Cubic Rb4ClF3 from first principles

Rb4ClF3 was modelled from RbF (Fm-3m) by replacing 25% of the F by Cl in an ordered pattern.

How was it computed?
The geometry is from PBEsol (Quantum ESPRESSO, 45 Ry cutoff) under symmetry constraints. Values from the machine-learned potential SevenNet-0 follow a separate relaxation.

Computing times, on virtual CPUs of a shared server
Method | k-points | One run
PBEsol (Quantum ESPRESSO) | 5×5×5 | 1.7 min on 1 CPU
SevenNet-0 | n/a | under 1 s on 1 CPU
One run is the wall time to compute the 8-atom cell from scratch, at fixed geometry with those k-points, plus any analysis of its bands, orbitals and charges, which differs between methods.

What does the calculation predict?
Property | Method and value
Band gap (eV) | PBEsol gives 5.14
Formation energy (eV/atom) | PBEsol gives −2.413, SevenNet-0 gives −2.422
Volume per atom (Å³) | PBEsol gives 26.34, SevenNet-0 gives 28.00
Bulk modulus (GPa) | PBEsol gives 23, SevenNet-0 gives 19
Harmonic-mean electron mass (m_e) | PBEsol gives 0.473
Mean electronic permittivity | PBEsol gives 2.18
Shear modulus (GPa) | PBEsol gives 12, SevenNet-0 gives 12
Debye temperature from elasticity (K) | PBEsol gives 206, SevenNet-0 gives 206

In PBEsol the gap is direct in this ordered cell; the valence edge is mainly F p; the conduction edge is mainly Rb s.

What is known of its stability?
At 0 K, PBEsol finds a vibration that is very soft or unstable. Its PBEsol energy of mixing from RbF and RbCl in the Fm-3m structure is +90 meV/atom.

Where are the atoms?
Cubic, Pm-3m (No. 221), with a = 5.950 Å
Cl 1b (1/2, 1/2, 1/2)
F 3d (0, 0, 1/2)
Rb 1a (0, 0, 0), 3c (0, 1/2, 1/2)